Relaxed structures: GaSb

In GaSb, one Sb atom in 16 was replaced by As or Se. All runs used one cell of 32 atoms, in which the atoms and the lattice relaxed.

As substituting for Sb in GaSb (F-43m), 1 in 16, relaxed in PBE (GPAW):
{"group": "I-43m", "cell": {"a": 12.367}, "sites": [["As", "2a", 0, 0, 0], ["Ga", "8c", 0.1189, 0.1189, 0.8811], ["Ga", "24g", 0.1251, 0.374, 0.626], ["Sb", "6b", 0, 0, 0.5], ["Sb", "24g", 0.0001, 0.2482, 0.2482]]}
